Relaxed structures from a DFT study of interstitial N in GeSe (Pnma)

They can include metastable forms and reference structures, such as a clean host or a free molecule. Learned potentials proposed many of the starting structures, and made any amorphous part.

A periodic cell (Ge24NSe24, charge -3), relaxed in r2SCAN+rVV10:
49
Lattice="0 -3.7969 -9.0978 0 -11.3908 0 -10.9665 0 -4.5489" pbc="T T T"
Se -9.191 -12.285 -11.525
Se -9.246 -8.485 -11.497
Se -9.328 -4.712 -11.458
Ge -6.648 -12.358 -10.956
Ge -6.762 -8.432 -10.849
Ge -6.895 -4.777 -10.713
Ge -1.378 -8.545 -9.492
Se -6.778 -10.462 -9.395
Ge -1.428 -12.411 -9.314
Se -3.898 -8.558 -9.174
Se -4.124 -4.86 -9.168
Ge -1.573 -4.795 -9.159
Se -7.241 -2.773 -9.18
Se -3.937 -12.377 -9.099
Se -7.383 -6.667 -9.048
Ge -9.774 -2.763 -8.585
Ge -9.555 -10.182 -8.529
Ge -9.916 -6.634 -8.35
Ge -4.279 -10.457 -7.471
Ge -4.331 -2.964 -7.473
Ge -4.317 -6.734 -7.446
Se -9.338 -12.244 -6.969
Se -1.785 -10.443 -6.999
Se -1.894 -2.991 -6.974
Se -1.896 -6.678 -6.917
Se -9.342 -4.63 -6.814
Se -9.479 -8.381 -6.524
Ge -6.853 -12.252 -6.417
Ge -6.953 -8.431 -6.311
Ge -6.829 -4.652 -6.331
Ge -1.431 -4.826 -5.309
Ge -0.959 -12.11 -5.104
Ge -1.012 -8.864 -5.098
Se -7.117 -10.414 -4.66
Se -7.111 -2.721 -4.688
Se -7.055 -6.535 -4.584
Se -3.531 -12.331 -4.454
Se -3.791 -4.832 -4.483
N -0.383 -10.496 -4.361
Se -3.511 -8.693 -4.391
Ge -9.576 -10.4 -4.072
Ge -9.557 -6.609 -4.136
Ge -9.59 -2.828 -4.063
Ge -3.981 -6.792 -2.8
Ge -3.978 -2.844 -2.819
Ge -4.025 -10.549 -2.73
Se -1.593 -2.865 -2.094
Se -1.585 -6.702 -2.042
Se -1.683 -10.518 -1.785

A periodic cell (Ge24NSe24, charge -1), relaxed in r2SCAN+rVV10:
49
Lattice="0 -3.7969 -9.0978 0 -11.3908 0 -10.9665 0 -4.5489" pbc="T T T"
Se -9.169 -12.313 -11.486
Se -9.157 -8.533 -11.48
Se -9.231 -4.738 -11.498
Ge -6.677 -12.268 -10.809
Ge -6.659 -8.542 -10.779
Ge -6.778 -4.712 -10.796
Ge -1.305 -8.589 -9.594
Ge -1.334 -12.286 -9.539
Se -7.009 -10.425 -9.152
Se -7.171 -2.789 -9.158
Se -3.821 -12.39 -9.093
Se -3.802 -8.615 -9.09
Se -7.137 -6.627 -9.124
Ge -1.418 -4.924 -9.142
Se -3.961 -4.817 -9.122
Ge -9.705 -2.819 -8.673
Ge -9.653 -6.62 -8.649
Ge -9.819 -10.377 -8.549
Ge -4.184 -10.502 -7.397
Ge -4.133 -6.719 -7.42
Ge -4.139 -2.931 -7.379
Se -1.611 -6.641 -7.001
Se -9.318 -4.719 -6.969
Se -9.436 -12.313 -6.939
Se -9.395 -8.488 -6.892
Se -1.701 -2.869 -6.907
Se -1.665 -10.445 -6.769
Ge -6.926 -12.275 -6.456
Ge -6.884 -8.496 -6.415
Ge -6.824 -4.681 -6.395
Ge -1.28 -4.745 -5.323
Ge -1.312 -8.743 -4.865
Ge -1.242 -12.037 -4.81
Se -7.134 -10.412 -4.719
Se -7.118 -6.606 -4.706
Se -7.129 -2.778 -4.73
Se -3.789 -8.598 -4.461
Se -3.704 -4.794 -4.533
Se -3.718 -12.348 -4.433
Ge -9.546 -2.881 -4.052
Ge -9.565 -10.406 -4.05
Ge -9.557 -6.623 -4.041
N -0.984 -10.356 -3.617
Ge -4.412 -10.47 -2.865
Ge -4.095 -6.656 -2.826
Ge -4.035 -2.925 -2.792
Se -1.636 -6.688 -2.213
Se -1.612 -2.853 -2.078
Se -1.927 -10.478 -2.025

A periodic cell (Ge24NSe24, charge +1), relaxed in r2SCAN+rVV10:
49
Lattice="0 -3.7969 -9.0978 0 -11.3908 0 -10.9665 0 -4.5489" pbc="T T T"
Se -9.398 -12.27 -11.521
Se -9.388 -8.461 -11.5
Se -9.346 -4.672 -11.494
Ge -6.989 -12.215 -10.857
Ge -6.964 -8.418 -10.851
Ge -6.872 -4.646 -10.863
Ge -1.263 -12.311 -9.606
Ge -1.387 -8.655 -9.592
Se -3.771 -12.433 -9.172
Se -7.59 -10.34 -9.199
Se -7.238 -6.552 -9.178
Ge -1.442 -5.027 -9.239
Se -3.993 -4.813 -9.193
Se -7.239 -2.738 -9.201
Se -3.896 -8.679 -9.107
Ge -9.723 -6.532 -8.585
Ge -9.708 -2.839 -8.592
Ge -9.699 -10.35 -7.985
Ge -4.216 -6.718 -7.495
Ge -4.166 -2.927 -7.459
Ge -4.086 -10.582 -7.411
Se -1.676 -6.656 -7.06
Se -9.259 -4.684 -6.891
Se -1.728 -2.895 -6.897
Se -1.616 -10.508 -6.845
Se -9.318 -12.359 -6.748
Se -9.279 -8.367 -6.732
Ge -6.741 -4.646 -6.275
Ge -6.719 -12.235 -6.226
Ge -6.696 -8.445 -6.213
Ge -1.315 -4.798 -5.334
Ge -1.148 -12.271 -5.059
Ge -1.168 -8.699 -5.062
Se -7.103 -6.545 -4.579
Se -7.103 -2.767 -4.568
Se -3.635 -12.425 -4.483
Se -7.075 -10.344 -4.529
Se -3.637 -8.679 -4.512
Se -3.72 -4.847 -4.548
Ge -9.616 -10.385 -4.08
Ge -9.629 -6.548 -4.102
Ge -9.621 -2.774 -4.087
N -0.63 -10.328 -3.793
Ge -4.111 -10.559 -2.891
Ge -4.06 -6.754 -2.861
Ge -4.036 -2.973 -2.829
Se -1.599 -6.716 -2.25
Se -1.587 -10.545 -2.16
Se -1.623 -2.933 -2.093

A periodic cell (Ge24NSe24, charge +1, atomic moments summing to 1.4 μB), relaxed in r2SCAN+rVV10:
49
Lattice="0 -3.7969 -9.0978 0 -11.3908 0 -10.9665 0 -4.5489" pbc="T T T"
Se -9.213 -12.3 -11.477
Se -9.231 -8.538 -11.453
Se -9.249 -4.733 -11.496
Ge -6.744 -12.261 -10.818
Ge -6.76 -8.498 -10.81
Ge -6.796 -4.678 -10.803
Ge -1.312 -12.288 -9.594
Ge -1.335 -8.595 -9.596
Se -7.195 -10.391 -9.184
Se -7.185 -2.768 -9.152
Se -3.792 -12.407 -9.077
Se -3.829 -8.63 -9.079
Se -7.145 -6.601 -9.148
Ge -1.42 -4.976 -9.148
Se -3.942 -4.801 -9.094
Ge -9.653 -6.593 -8.67
Ge -9.701 -2.823 -8.663
Ge -9.756 -10.394 -8.361
Ge -4.116 -10.514 -7.381
Ge -4.148 -6.72 -7.413
Ge -4.122 -2.917 -7.348
Se -1.592 -6.643 -6.976
Se -9.33 -4.708 -6.971
Se -9.428 -12.329 -6.871
Se -9.381 -8.461 -6.882
Se -1.638 -2.852 -6.866
Se -1.599 -10.443 -6.796
Ge -6.884 -12.269 -6.392
Ge -6.836 -8.488 -6.376
Ge -6.829 -4.678 -6.385
Ge -1.238 -4.745 -5.287
Ge -1.288 -12.1 -4.938
Ge -1.324 -8.718 -4.921
Se -7.111 -10.391 -4.668
Se -7.137 -6.593 -4.693
Se -7.145 -2.781 -4.708
Se -3.727 -12.37 -4.482
Se -3.779 -8.615 -4.497
Se -3.688 -4.805 -4.533
Ge -9.567 -10.401 -4.046
Ge -9.581 -6.619 -4.041
Ge -9.574 -2.872 -4.04
N -0.91 -10.375 -3.717
Ge -4.373 -10.502 -2.909
Ge -4.099 -6.666 -2.839
Ge -4.055 -2.944 -2.814
Se -1.62 -6.686 -2.23
Se -1.825 -10.531 -2.104
Se -1.622 -2.851 -2.062

A periodic cell (Ge24NSe24, charge -2, atomic moments summing to 0.6 μB), relaxed in r2SCAN+rVV10:
49
Lattice="0 -3.7969 -9.0978 0 -11.3908 0 -10.9665 0 -4.5489" pbc="T T T"
Se -9.261 -12.29 -11.604
Se -9.33 -8.499 -11.617
Se -9.428 -4.692 -11.577
Ge -6.816 -12.351 -10.913
Ge -6.895 -8.303 -10.919
Ge -7.029 -4.645 -10.757
Ge -1.422 -8.53 -9.47
Ge -1.464 -12.434 -9.368
Se -7.13 -10.325 -9.408
Se -7.545 -6.579 -9.177
Se -4.129 -4.855 -9.175
Ge -1.586 -4.776 -9.16
N -10.876 -10.467 -9.07
Se -3.931 -8.624 -9.086
Se -7.45 -2.722 -9.134
Se -3.979 -12.335 -9.044
Ge -10.13 -6.603 -8.399
Ge -9.977 -2.861 -8.388
Ge -9.315 -10.462 -8.127
Ge -4.332 -2.948 -7.458
Ge -4.288 -6.736 -7.421
Ge -4.131 -10.471 -7.289
Se -1.889 -2.939 -6.966
Se -1.616 -10.447 -6.945
Se -1.863 -6.69 -6.903
Se -9.407 -8.425 -6.729
Se -9.318 -4.716 -6.709
Se -9.479 -12.461 -6.61
Ge -6.894 -12.315 -6.325
Ge -6.822 -8.443 -6.333
Ge -6.788 -4.659 -6.329
Ge -1.431 -4.8 -5.341
Ge -0.676 -12.088 -5.142
Ge -0.748 -8.847 -5.088
Se -7.107 -10.393 -4.648
Se -7.024 -6.588 -4.605
Se -7.029 -2.758 -4.597
Se -3.395 -12.326 -4.456
Se -3.775 -4.831 -4.496
Se -3.394 -8.651 -4.445
Ge -9.528 -6.591 -4.218
Ge -9.579 -2.801 -4.239
Ge -9.612 -10.376 -4.149
Ge -3.984 -6.807 -2.852
Ge -4.004 -2.821 -2.878
Ge -4.029 -10.517 -2.821
Se -1.647 -2.872 -2.071
Se -1.598 -6.679 -2.043
Se -1.706 -10.514 -1.86

A periodic cell (Ge24NSe24, atomic moments summing to 0.7 μB), relaxed in r2SCAN+rVV10:
49
Lattice="0 -3.7969 -9.0978 0 -11.3908 0 -10.9665 0 -4.5489" pbc="T T T"
Ge -9.986 -14.176 -12.956
Ge -9.66 -6.594 -13.05
Se -9.22 -12.266 -11.466
Se -9.182 -8.467 -11.382
Se -9.267 -4.647 -11.407
Ge -6.739 -12.497 -11.087
Ge -6.76 -4.457 -11.047
Ge -6.716 -8.461 -10.589
Se -7.059 -2.738 -9.154
Se -3.638 -12.391 -9.063
Se -3.642 -4.769 -9.087
Se -7.118 -10.343 -9.016
Se -3.66 -8.584 -9.037
Se -7.037 -6.562 -8.916
Ge -9.542 -2.733 -8.668
Ge -9.597 -10.336 -8.599
Ge -9.565 -6.572 -8.617
Ge -4.043 -10.513 -7.388
Ge -4.036 -6.654 -7.411
Ge -4.06 -2.904 -7.423
Se -9.341 -4.623 -6.966
Se -9.279 -12.263 -6.915
Se -9.429 -8.44 -6.879
Se -1.609 -10.46 -6.684
Ge -6.901 -8.255 -6.736
Se -1.613 -6.659 -6.669
Se -1.633 -2.855 -6.627
Ge -6.832 -12.303 -6.296
Ge -6.875 -4.599 -6.324
Ge -1.414 -8.571 -4.969
Ge -1.422 -12.313 -4.941
Ge -1.374 -4.783 -4.937
Se -7.454 -10.3 -4.774
Se -7.193 -6.546 -4.764
Se -3.947 -8.552 -4.564
Se -7.209 -2.747 -4.589
Se -3.942 -12.376 -4.518
Se -3.869 -4.777 -4.468
Ge -9.604 -6.53 -4.013
N -6.473 -10.403 -3.208
Ge -4.35 -10.437 -2.961
Ge -4.219 -6.691 -2.789
Ge -4.185 -2.898 -2.754
Se -1.553 -10.445 -2.257
Se -1.676 -6.673 -2.267
Se -1.64 -2.857 -2.266
Ge -1.184 -8.574 -0.62
Ge -1.213 -4.76 -0.613
Ge -1.186 -0.924 -0.63

A periodic cell (Ge24NSe24, charge +1), relaxed in r2SCAN+rVV10:
49
Lattice="0 -3.7969 -9.0978 0 -11.3908 0 -10.9665 0 -4.5489" pbc="T T T"
Ge -9.675 -10.316 -13.092
Ge -9.627 -14.035 -12.551
Se -9.251 -8.432 -11.435
Se -9.289 -4.685 -11.331
Se -9.129 -12.098 -11.239
Ge -6.747 -8.413 -10.795
Ge -6.591 -12.203 -10.691
Ge -6.664 -4.6 -10.72
Se -7.086 -10.293 -9.077
Se -3.716 -8.694 -9.083
Se -7.137 -6.54 -9.102
Se -3.61 -12.513 -8.999
Se -3.782 -4.886 -9.04
Se -7.052 -2.722 -9.021
Ge -9.629 -10.321 -8.643
Ge -9.657 -6.533 -8.629
Ge -9.602 -2.747 -8.648
N -0.503 -13.815 -8.303
Ge -4.038 -10.585 -7.367
Ge -4.06 -6.829 -7.364
Ge -4.009 -3.001 -7.374
Se -9.417 -12.241 -6.958
Se -9.388 -8.428 -6.953
Se -9.372 -4.631 -6.947
Se -1.578 -10.555 -6.767
Se -1.485 -3.001 -6.763
Se -1.633 -6.769 -6.632
Ge -6.996 -12.182 -6.331
Ge -6.95 -8.357 -6.334
Ge -6.895 -4.61 -6.326
Ge -1.309 -12.395 -5.04
Ge -1.392 -8.696 -5.022
Se -7.525 -10.283 -4.679
Ge -1.485 -5.045 -4.732
Se -7.237 -2.702 -4.66
Se -3.834 -12.46 -4.647
Se -3.915 -8.678 -4.56
Se -7.223 -6.513 -4.625
Se -4.048 -4.824 -4.629
Ge -9.689 -2.775 -4.033
Ge -4.145 -10.59 -2.889
Ge -4.22 -6.723 -2.937
Ge -4.284 -2.931 -2.93
Se -1.643 -6.623 -2.556
Se -1.699 -10.554 -2.297
Se -1.795 -2.909 -2.338
Ge -1.31 -4.828 -0.763
Ge -1.343 -1.049 -0.64
Ge -1.159 -8.701 -0.531

A periodic cell (Ge24NSe24, charge +1, atomic moments summing to 1.4 μB), relaxed in r2SCAN+rVV10:
49
Lattice="0 -3.7969 -9.0978 0 -11.3908 0 -10.9665 0 -4.5489" pbc="T T T"
Ge -9.752 -14.186 -12.906
Se -9.34 -8.497 -11.52
Se -9.382 -12.247 -11.43
Se -9.424 -4.731 -11.417
Ge -6.843 -12.27 -10.913
Ge -6.844 -8.462 -10.925
Ge -6.884 -4.671 -10.93
Ge -1.32 -12.501 -9.478
Ge -1.296 -4.496 -9.487
Se -7.143 -10.376 -9.232
Se -7.152 -6.569 -9.239
Se -7.115 -2.785 -9.213
Se -3.695 -8.58 -9.075
Se -3.777 -12.401 -9.042
Se -3.73 -4.759 -9.019
Ge -9.584 -10.411 -8.575
Ge -9.584 -6.655 -8.573
Ge -9.571 -2.801 -8.588
N -0.901 -14.17 -8.268
Ge -4.104 -10.45 -7.388
Ge -4.054 -6.723 -7.353
Ge -4.361 -2.889 -7.445
Se -9.211 -12.299 -6.919
Se -9.231 -8.526 -6.891
Se -9.244 -4.72 -6.936
Se -1.623 -10.463 -6.783
Se -1.818 -2.925 -6.651
Se -1.617 -6.631 -6.613
Ge -6.737 -12.254 -6.263
Ge -6.757 -8.493 -6.254
Ge -6.786 -4.676 -6.245
Ge -1.301 -12.268 -5.053
Ge -1.339 -8.577 -5.047
Se -7.192 -10.387 -4.627
Se -7.139 -6.596 -4.587
Ge -1.419 -4.961 -4.596
Se -7.175 -2.764 -4.596
Se -3.784 -12.394 -4.529
Se -3.834 -8.612 -4.533
Se -3.939 -4.782 -4.541
Ge -9.649 -6.585 -4.122
Ge -9.689 -2.814 -4.114
Ge -4.158 -6.705 -2.863
Ge -4.121 -10.501 -2.838
Ge -4.119 -2.901 -2.796
Se -1.598 -6.63 -2.422
Se -1.633 -2.845 -2.309
Se -1.607 -10.432 -2.247
Ge -1.245 -4.737 -0.727

A periodic cell (Ge24NSe24, atomic moments summing to 0.7 μB), relaxed in r2SCAN+rVV10:
49
Lattice="0 -3.7969 -9.0978 0 -11.3908 0 -10.9665 0 -4.5489" pbc="T T T"
Se -9.915 -4.67 -11.887
Se -9.329 -12.302 -11.598
Se -9.291 -8.396 -11.449
Ge -6.878 -12.208 -10.909
Ge -6.793 -8.524 -10.886
Ge -6.989 -4.73 -10.684
N -8.936 -4.827 -10.28
Ge -1.303 -12.294 -9.514
Ge -1.315 -8.532 -9.519
Ge -1.367 -4.737 -9.526
Se -7.177 -10.368 -9.198
Se -7.001 -2.66 -9.167
Se -6.89 -6.728 -9.087
Ge -9.476 -3.219 -9.071
Se -3.788 -12.324 -9.01
Se -3.809 -8.561 -9.008
Ge -9.386 -6.424 -8.963
Se -3.836 -4.756 -9.013
Ge -9.605 -10.403 -8.364
Ge -4.247 -2.844 -7.352
Ge -4.193 -10.457 -7.336
Ge -4.251 -6.669 -7.337
Se -9.119 -4.733 -7.048
Se -9.138 -12.294 -6.817
Se -9.203 -8.463 -6.756
Se -1.715 -10.428 -6.679
Se -1.774 -6.686 -6.723
Se -1.778 -2.803 -6.709
Ge -6.725 -12.213 -6.212
Ge -6.725 -8.484 -6.167
Ge -6.694 -4.616 -6.246
Ge -1.341 -4.752 -5.137
Ge -1.305 -12.328 -5.018
Ge -1.316 -8.542 -5.015
Ge -9.494 -10.223 -4.573
Se -7.097 -6.515 -4.575
Se -7.106 -2.739 -4.533
Se -3.758 -12.358 -4.37
Se -7.002 -10.37 -4.436
Se -3.757 -8.573 -4.372
Se -3.737 -4.765 -4.377
Ge -9.599 -2.931 -4.254
Ge -9.579 -6.55 -4.05
Ge -4.081 -10.473 -2.684
Ge -4.064 -6.679 -2.697
Ge -4.052 -2.883 -2.692
Se -1.599 -10.419 -2.095
Se -1.587 -6.625 -2.128
Se -1.575 -2.837 -2.115

A periodic cell (Ge24NSe24, charge -1), relaxed in r2SCAN+rVV10:
49
Lattice="0 -3.7969 -9.0978 0 -11.3908 0 -10.9665 0 -4.5489" pbc="T T T"
Ge -9.641 -10.436 -13.051
Se -9.216 -12.381 -11.464
Se -9.214 -8.487 -11.472
Se -9.276 -4.748 -11.504
Ge -6.724 -8.48 -10.85
Ge -6.735 -12.318 -10.824
Ge -6.784 -4.7 -10.85
Se -7.159 -10.395 -9.174
Ge -1.557 -8.8 -9.2
Se -7.173 -6.596 -9.175
Se -7.19 -2.848 -9.158
Se -3.991 -12.516 -9.085
Ge -1.515 -11.996 -9.092
Se -4.067 -8.488 -9.14
Se -3.809 -4.806 -9.027
Ge -9.615 -10.423 -8.638
Ge -9.671 -6.629 -8.644
Ge -9.674 -2.876 -8.647
N -2.058 -10.389 -7.9
Ge -4.014 -10.469 -7.5
Ge -4.234 -6.676 -7.36
Ge -4.143 -2.955 -7.307
Se -9.349 -12.337 -6.978
Se -9.377 -8.53 -6.956
Se -9.382 -4.75 -6.928
Se -1.734 -6.747 -6.752
Se -1.687 -2.833 -6.629
Ge -6.86 -12.297 -6.386
Ge -6.896 -8.502 -6.368
Ge -6.894 -4.72 -6.364
Se -1.066 -10.496 -6.29
Ge -1.404 -4.788 -5.088
Ge -1.358 -8.406 -4.874
Se -7.208 -10.415 -4.697
Se -7.23 -6.628 -4.674
Se -7.184 -2.804 -4.7
Se -3.94 -12.374 -4.58
Ge -1.448 -12.511 -4.487
Se -3.826 -8.61 -4.494
Se -3.857 -4.843 -4.479
Ge -9.675 -10.445 -4.068
Ge -9.64 -2.833 -4.089
Ge -4.188 -2.889 -2.872
Ge -4.138 -10.534 -2.792
Ge -4.161 -6.736 -2.775
Se -1.709 -10.519 -2.291
Se -1.72 -2.934 -2.299
Se -1.744 -6.66 -2.038
Ge -1.374 -1.009 -0.687

A periodic cell (Ge24NSe24, charge -3), relaxed in r2SCAN+rVV10:
49
Lattice="0 -3.7969 -9.0978 0 -11.3908 0 -10.9665 0 -4.5489" pbc="T T T"
Ge -9.795 -6.573 -13.083
Se -9.51 -8.556 -11.454
Se -9.452 -12.316 -11.437
Se -9.592 -4.64 -11.411
Ge -7.042 -4.659 -11.237
Ge -6.964 -8.453 -11.131
Ge -6.936 -12.321 -10.998
Ge -1.361 -12.451 -9.574
Ge -1.329 -8.676 -9.551
Se -7.225 -6.561 -9.509
Se -3.793 -4.759 -9.442
Se -3.883 -12.436 -9.267
Se -7.08 -10.396 -9.343
Se -7.149 -2.818 -9.295
Se -3.79 -8.605 -9.174
Ge -9.467 -10.328 -8.585
Ge -9.558 -6.69 -8.631
Ge -9.501 -2.862 -8.563
Ge -4.394 -10.499 -7.657
Ge -4.191 -3.098 -7.416
Se -8.885 -8.473 -7.008
Se -9.041 -4.822 -6.977
Se -9.22 -12.283 -6.909
N -5.486 -6.44 -6.871
Ge -3.884 -5.58 -6.923
Se -1.933 -10.535 -6.758
Se -1.729 -6.741 -6.733
Se -1.732 -2.933 -6.733
Ge -6.014 -8.132 -6.283
Ge -6.525 -4.918 -6.18
Ge -6.839 -12.288 -6.043
Ge -1.448 -12.39 -5.084
Ge -1.512 -8.674 -5.052
Ge -1.064 -4.813 -5.081
Se -7.262 -10.389 -4.494
Se -3.859 -12.493 -4.401
Se -7.211 -6.634 -4.411
Se -3.891 -8.585 -4.343
Se -7.351 -2.71 -4.342
Se -3.583 -4.955 -4.244
Ge -9.704 -10.37 -4.103
Ge -9.681 -6.654 -4.083
Ge -4.01 -3.011 -2.665
Ge -4.049 -10.609 -2.629
Ge -3.972 -6.74 -2.393
Se -1.491 -10.466 -2.31
Se -1.465 -6.796 -2.175
Se -1.504 -2.97 -2.204
Ge -1.289 -0.978 -0.616

A periodic cell (Ge48NSe48, atomic moments summing to 0.7 μB), relaxed in r2SCAN+rVV10:
97
Lattice="-10.9665 0 9.0978 10.9665 0 9.0978 0 11.3908 9.0978" pbc="T T T"
Se -1.62 0.947 2.378
Ge -1.361 2.875 4.074
Se 3.913 0.955 4.564
Ge 1.405 0.958 5.085
Ge 1.382 4.777 5.136
Ge -4.133 0.94 6.297
Se 1.587 2.844 6.823
Se -1.635 0.943 6.863
Se -1.66 4.743 6.902
Se 1.551 6.683 6.866
Ge 4.087 2.856 7.362
Ge -1.413 2.828 8.588
Ge -1.388 6.642 8.615
Se -7.393 0.955 8.927
Se 3.851 0.96 9.088
Se -3.968 2.868 9.083
Se 3.858 4.757 9.053
Se 7.086 2.843 9.173
Se -3.889 6.646 9.175
Ge 1.355 0.959 9.657
Ge 1.375 4.785 9.667
Ge 1.373 8.553 9.657
Ge -9.978 0.957 9.82
N -6.426 0.956 10.518
Ge -4.325 0.95 10.638
Ge 6.828 0.948 10.863
Ge 6.837 4.745 10.883
Ge -4.166 4.758 10.887
Ge -4.141 8.537 10.881
Se -9.291 2.825 11.364
Se 1.618 2.868 11.36
Se -1.635 4.713 11.402
Se 1.651 6.672 11.377
Se -1.621 8.536 11.431
Se 1.671 10.467 11.362
Se -1.608 0.939 11.452
Ge -6.759 2.655 11.737
Ge 4.112 2.864 11.929
Ge -6.827 6.585 12.065
Ge 4.15 6.71 12.088
Ge -1.343 2.817 13.113
Ge -1.347 6.612 13.104
Ge -1.355 10.407 13.168
Se 3.854 0.949 13.611
Se -3.85 2.82 13.672
Se 7.096 2.854 13.7
Se 3.827 4.718 13.676
Se -3.864 6.618 13.677
Se 7.107 6.656 13.682
Se -7.144 8.577 13.657
Se -3.869 10.427 13.692
Se -7.117 4.805 13.802
Se 3.859 8.492 13.828
Ge 1.358 0.944 14.175
Ge 1.307 4.735 14.235
Ge 1.387 8.525 14.229
Ge -4.166 0.934 15.372
Ge -4.18 4.706 15.366
Ge 6.813 4.766 15.389
Ge -4.156 8.511 15.377
Ge 6.8 8.559 15.379
Se 1.63 2.815 15.906
Se 1.582 10.459 15.919
Se -1.656 0.94 15.979
Se -1.663 4.734 15.986
Se 1.539 6.611 15.964
Se -1.662 8.533 15.993
Se 9.311 8.536 15.996
Ge 4.155 2.995 16.415
Ge -6.891 6.592 16.376
Ge 4.064 6.716 16.359
Ge -6.815 10.306 16.41
Ge 4.086 10.459 16.457
Ge -1.397 2.838 17.674
Ge -1.378 6.628 17.698
Ge -1.405 10.449 17.68
Ge 9.572 10.435 17.68
Se 3.856 8.546 18.143
Se 3.854 4.772 18.154
Se -7.111 8.528 18.156
Se -3.962 10.412 18.191
Se -3.88 6.635 18.272
Se 7.087 10.444 18.274
Ge 1.372 4.739 18.744
Ge 1.375 8.517 18.751
Ge -4.16 8.523 19.983
Se 1.618 10.434 20.445
Se -1.613 4.744 20.534
Se 1.646 6.623 20.463
Se -1.63 8.558 20.505
Ge -6.766 10.646 20.836
Ge 4.11 10.436 21.017
Ge -1.34 6.664 22.21
Ge -1.336 10.453 22.211
Se -3.841 10.44 22.772
Ge 1.306 8.548 23.327
Se 1.629 10.461 25.002

A periodic cell (Ge48NSe48, charge -3), relaxed in r2SCAN+rVV10:
97
Lattice="-10.9665 0 9.0978 10.9665 0 9.0978 0 11.3908 9.0978" pbc="T T T"
Se -1.622 1.012 2.242
Ge -1.343 2.808 3.996
Se 3.844 0.971 4.453
Ge 1.332 0.936 5.025
Ge 1.363 4.742 4.969
Ge -4.147 0.91 6.297
Se 1.595 2.849 6.663
Se 1.56 6.645 6.661
Se -1.622 0.984 6.832
Se -1.583 4.733 6.93
Ge 4.1 2.852 7.25
Ge -1.317 2.822 8.601
Ge -1.32 6.638 8.632
Se 3.722 4.754 8.814
Se -7.085 0.884 9.029
Se 3.869 1.032 9.027
Se 7.096 2.863 8.967
Se -3.834 2.848 9.171
Se -3.835 6.641 9.185
Ge -9.569 0.854 9.616
Ge 1.409 1.103 9.702
Ge 1.274 4.692 9.684
Ge 1.418 8.412 9.676
Ge 6.819 1.066 10.678
Ge -4.112 0.887 10.797
Ge -4.101 4.732 10.882
Ge -4.096 8.572 10.864
Ge 7.077 5.772 11.069
Se -9.354 2.829 11.267
Se 1.728 6.535 11.34
Se 1.663 10.35 11.34
Se -1.609 0.897 11.384
Se 1.834 2.93 11.353
Se -1.605 4.727 11.427
N 5.5 4.913 11.38
Se -1.594 8.553 11.414
Ge -6.858 2.824 11.817
Ge -6.865 6.669 11.818
Ge 4.88 3.235 11.942
Ge 4.408 6.44 12.002
Ge 4.154 10.329 12.034
Ge -1.321 2.794 13.099
Ge -1.35 6.647 13.13
Ge -1.368 10.504 13.072
Se -7.109 4.744 13.503
Se -7.126 8.523 13.536
Se -3.849 10.5 13.61
Se -3.832 2.795 13.665
Se -3.863 6.654 13.66
Se 3.894 0.858 13.803
Se 7.139 2.873 13.764
Se 3.879 4.771 13.887
Se 7.249 6.657 13.879
Se 3.884 8.68 13.92
Ge 1.451 0.905 14.189
Ge 1.399 4.731 14.218
Ge 1.428 8.612 14.239
Ge -4.096 0.956 15.44
Ge -4.105 4.723 15.36
Ge -4.116 8.551 15.381
Ge 6.888 4.749 15.515
Ge 6.883 8.591 15.494
Se -1.596 4.717 15.84
Se -1.58 8.614 15.806
Se -1.582 0.895 15.901
Se 1.606 2.806 15.934
Se 1.573 10.547 15.941
Se 1.578 6.679 15.955
Se 9.383 8.536 16.017
Ge -6.913 6.638 16.305
Ge 4.104 2.812 16.424
Ge 4.088 6.684 16.412
Ge -6.862 10.403 16.366
Ge 4.105 10.496 16.392
Ge -1.419 6.68 17.489
Ge -1.439 2.826 17.616
Ge -1.354 10.458 17.6
Se -3.926 6.758 17.718
Ge 9.653 10.458 17.674
Se 3.876 4.746 18.122
Se -7.104 8.459 18.093
Se 3.874 8.615 18.137
Se -3.839 10.481 18.133
Se 7.141 10.421 18.221
Ge 1.381 4.739 18.634
Ge 1.395 8.651 18.697
Ge -4.143 8.367 19.81
Se 1.611 6.664 20.347
Se 1.642 10.526 20.439
Se -1.619 4.726 20.545
Se -1.639 8.476 20.477
Ge 4.138 10.559 21.082
Ge -1.202 6.645 22.21
Ge -1.364 10.388 22.18
Se -3.842 10.393 22.801
Ge 1.34 8.561 23.205
Se 1.584 10.361 25.008
